Relaxed structures: TlCu2InCl6

In TlCu2InCl6, one In atom in 4 was replaced by Cd, Sn or Pb. All runs used one cell of 40 atoms, in which the atoms and the lattice relaxed.

TlCu2InCl6 (R-3), relaxed in r2SCAN:
{"group": "R-3", "cell": {"a": 6.67, "c": 21.58}, "sites": [["Cl", "18f", 0.0128, 0.3629, 0.0987], ["Cu", "6c", 0, 0, 0.2252], ["In", "3b", 0, 0, 0.5], ["Tl", "3a", 0, 0, 0]]}

TlCu2InCl6 (R-3), relaxed in PBE0:
{"group": "R-3", "cell": {"a": 6.741, "c": 21.78}, "sites": [["Cl", "18f", 0.0173, 0.6469, 0.099], ["Cu", "6c", 0, 0, 0.224], ["In", "3b", 0, 0, 0.5], ["Tl", "3a", 0, 0, 0]]}

Cd substituting for In in TlCu2InCl6 (R-3), 1 in 4, spin-polarized, relaxed in r2SCAN:
{"group": "R-3", "cell": {"a": 13.382, "c": 21.552}, "sites": [["Cd", "3b", 0, 0, 0.5], ["Cl", "18f", 0.0011, 0.8383, 0.5683], ["Cl", "18f", 0.0024, 0.824, 0.8979], ["Cl", "18f", 0.0068, 0.3177, 0.9041], ["Cl", "18f", 0.0194, 0.1749, 0.7635], ["Cu", "6c", 0, 0, 0.2257], ["Cu", "18f", 0.0068, 0.504, 0.2242], ["In", "9d", 0, 0.5, 0.5], ["Tl", "3a", 0, 0, 0], ["Tl", "9e", 0, 0.5, 0]]}

Cd substituting for In in TlCu2InCl6 (R-3), 1 in 4, spin-polarized, relaxed in PBEsol:
{"group": "R-3", "cell": {"a": 13.244, "c": 21.367}, "sites": [["Cd", "3b", 0, 0, 0.5], ["Cl", "18f", 0.0016, 0.8264, 0.8978], ["Cl", "18f", 0.0019, 0.8389, 0.5691], ["Cl", "18f", 0.0052, 0.3192, 0.9037], ["Cl", "18f", 0.0178, 0.1738, 0.7627], ["Cu", "6c", 0, 0, 0.2264], ["Cu", "18f", 0.0054, 0.5041, 0.2254], ["In", "9d", 0, 0.5, 0.5], ["Tl", "3a", 0, 0, 0], ["Tl", "9e", 0, 0.5, 0]]}

Cd substituting for In in TlCu2InCl6 (R-3), 1 in 4, spin-polarized, relaxed in HSE06:
{"group": "R-3", "cell": {"a": 13.527, "c": 21.841}, "sites": [["Cd", "3b", 0, 0, 0.5], ["Cl", "18f", 0.0024, 0.841, 0.5686], ["Cl", "18f", 0.0046, 0.8219, 0.898], ["Cl", "18f", 0.0082, 0.3157, 0.9034], ["Cl", "18f", 0.023, 0.1771, 0.7644], ["Cu", "6c", 0, 0, 0.2249], ["Cu", "18f", 0.0072, 0.5045, 0.2242], ["In", "9d", 0, 0.5, 0.5], ["Tl", "3a", 0, 0, 0], ["Tl", "9e", 0, 0.5, 0]]}

Sn substituting for In in TlCu2InCl6 (R-3), 1 in 4, relaxed in r2SCAN:
{"group": "R-3", "cell": {"a": 13.406, "c": 21.692}, "sites": [["Cl", "18f", 0.0066, 0.3233, 0.901], ["Cl", "18f", 0.0078, 0.8288, 0.9004], ["Cl", "18f", 0.0088, 0.8388, 0.571], ["Cl", "18f", 0.0169, 0.1736, 0.7652], ["Cu", "6c", 0, 0, 0.2249], ["Cu", "18f", 0.0033, 0.5013, 0.7726], ["In", "9d", 0, 0.5, 0.5], ["Sn", "3b", 0, 0, 0.5], ["Tl", "3a", 0, 0, 0], ["Tl", "9e", 0, 0.5, 0]]}

Sn substituting for In in TlCu2InCl6 (R-3), 1 in 4, relaxed in PBEsol:
{"group": "R-3", "cell": {"a": 13.25, "c": 21.597}, "sites": [["Cl", "18f", 0.0051, 0.3247, 0.9009], ["Cl", "18f", 0.0064, 0.8301, 0.9003], ["Cl", "18f", 0.0072, 0.8374, 0.5709], ["Cl", "18f", 0.0142, 0.1723, 0.7652], ["Cu", "6c", 0, 0, 0.2252], ["Cu", "18f", 0.003, 0.501, 0.772], ["In", "9d", 0, 0.5, 0.5], ["Sn", "3b", 0, 0, 0.5], ["Tl", "3a", 0, 0, 0], ["Tl", "9e", 0, 0.5, 0]]}

Sn substituting for In in TlCu2InCl6 (R-3), 1 in 4, relaxed in HSE06:
{"group": "R-3", "cell": {"a": 13.548, "c": 21.835}, "sites": [["Cl", "18f", 0.0078, 0.3226, 0.9], ["Cl", "18f", 0.0104, 0.8256, 0.9013], ["Cl", "18f", 0.0111, 0.8469, 0.5708], ["Cl", "18f", 0.0207, 0.1757, 0.7654], ["Cu", "6c", 0, 0, 0.2242], ["Cu", "18f", 0.003, 0.5007, 0.7736], ["In", "9d", 0, 0.5, 0.5], ["Sn", "3b", 0, 0, 0.5], ["Tl", "3a", 0, 0, 0], ["Tl", "9e", 0, 0.5, 0]]}

Pb substituting for In in TlCu2InCl6 (R-3), 1 in 4, spin-polarized, relaxed in r2SCAN:
{"group": "R-3", "cell": {"a": 13.449, "c": 21.915}, "sites": [["Cl", "18f", 0.0049, 0.3273, 0.8956], ["Cl", "18f", 0.0132, 0.8353, 0.9015], ["Cl", "18f", 0.019, 0.174, 0.7651], ["Cl", "18f", 0.0237, 0.8455, 0.5822], ["Cu", "6c", 0, 0, 0.2255], ["Cu", "18f", 0.0139, 0.5076, 0.7709], ["In", "9d", 0, 0.5, 0.5], ["Pb", "3b", 0, 0, 0.5], ["Tl", "3a", 0, 0, 0], ["Tl", "9e", 0, 0.5, 0]]}

Pb substituting for In in TlCu2InCl6 (R-3), 1 in 4, spin-polarized, relaxed in PBEsol:
{"group": "R-3", "cell": {"a": 13.277, "c": 21.846}, "sites": [["Cl", "18f", 0.003, 0.326, 0.8962], ["Cl", "18f", 0.0095, 0.8377, 0.899], ["Cl", "18f", 0.0174, 0.1735, 0.764], ["Cl", "18f", 0.0195, 0.8442, 0.5827], ["Cu", "6c", 0, 0, 0.2254], ["Cu", "18f", 0.0106, 0.504, 0.7697], ["In", "9d", 0, 0.5, 0.5], ["Pb", "3b", 0, 0, 0.5], ["Tl", "3a", 0, 0, 0], ["Tl", "9e", 0, 0.5, 0]]}

Pb substituting for In in TlCu2InCl6 (R-3), 1 in 4, spin-polarized, relaxed in HSE06:
{"group": "R-3", "cell": {"a": 13.643, "c": 21.951}, "sites": [["Cl", "18f", 0.0091, 0.3214, 0.9], ["Cl", "18f", 0.0119, 0.828, 0.9014], ["Cl", "18f", 0.0137, 0.8382, 0.5732], ["Cl", "18f", 0.0222, 0.1757, 0.7662], ["Cu", "6c", 0, 0, 0.2234], ["Cu", "18f", 0.0077, 0.5041, 0.7721], ["In", "9d", 0, 0.5, 0.5], ["Pb", "3b", 0, 0, 0.5], ["Tl", "3a", 0, 0, 0], ["Tl", "9e", 0, 0.5, 0]]}
